Relaxed structures: NiCO5

One point defect at a time was put into NiCO5: O vacancy (site 5 of 5); O interstitial. The perfect cell has 35 atoms. Its lattice was held, and the atoms relaxed.

A neutral O interstitial in NiCO5 (P1), 35-atom cell, spin-polarized, relaxed in r2SCAN+rVV10 (doubtful: a missing or small moment may come from starting with too little spin, or none):
36
Lattice="3.6677 -3.4728 5.592 1.1283 5.3373 5.4019 -5.3306 0.8735 5.6236" pbc="T T T"
O 1.073 -0.749 2.999
O 1.38 0.43 3.55
O -2.267 0.322 3.552
O -0.708 2.244 4.856
O 2.109 -2.147 5.034
Ni 0.874 0.96 5.297
Ni -2.25 0.937 5.371
C -0.251 2.933 5.873
O -0.429 4.214 5.933
C 2.568 -1.423 6.035
O -0.707 -0.164 5.992
O 2.378 -0.142 6.046
C -0.519 -1.44 6.053
O 0.478 2.317 6.696
O -2.556 2.358 6.816
O 0.208 -1.981 6.922
O 3.3 -2.001 6.876
O 0.999 4.27 8.462
O -1.625 4.6 8.585
O -1.533 0.136 8.712
O 1.386 0.183 8.683
O -1.142 1.206 9.143
O 1.83 1.244 9.093
O -2.892 3.142 10.5
O 0.151 3.124 10.492
O -0.13 -1.243 10.597
Ni 1.696 1.868 10.93
Ni -1.384 1.843 10.969
C -2.467 3.877 11.498
O -2.674 5.157 11.475
C 0.349 -0.534 11.597
O 0.146 0.744 11.634
O -1.756 3.323 12.372
O -0.905 1.089 14.251
O -0.46 2.16 14.636
Ni -0.552 2.782 16.462

A neutral O interstitial in NiCO5 (P1), 35-atom cell, spin-polarized, relaxed in rVV10 (doubtful: a missing or small moment may come from starting with too little spin, or none):
36
Lattice="3.7029 -3.4975 5.6033 1.1957 5.3639 5.3686 -5.4585 0.794 5.632" pbc="T T T"
O 1.05 -0.79 2.951
O 1.392 0.431 3.521
O -2.285 0.279 3.563
O -0.703 2.227 4.831
O 2.147 -2.171 5.03
Ni -2.308 0.878 5.334
Ni 0.888 0.937 5.264
C -0.244 2.937 5.852
O -0.429 4.23 5.916
C 2.608 -1.432 6.041
O -0.757 -0.192 6.021
C -0.556 -1.478 6.084
O 2.407 -0.141 6.062
O 0.514 2.325 6.674
O -2.589 2.321 6.814
O 0.203 -2.015 6.946
O 3.367 -2.016 6.873
O 1.044 4.218 8.482
O -1.632 4.565 8.587
O 1.36 0.143 8.709
O -1.628 0.042 8.765
O 1.852 1.228 9.099
O -1.196 1.146 9.163
O -2.929 3.066 10.47
O 0.177 3.085 10.489
O -0.138 -1.316 10.593
Ni -1.422 1.766 10.935
Ni 1.721 1.825 10.886
O -2.728 5.12 11.433
C -2.512 3.83 11.47
C 0.33 -0.594 11.609
O 0.113 0.694 11.656
O -1.785 3.288 12.355
O -0.978 0.995 14.269
O -0.479 2.092 14.62
Ni -0.583 2.696 16.392
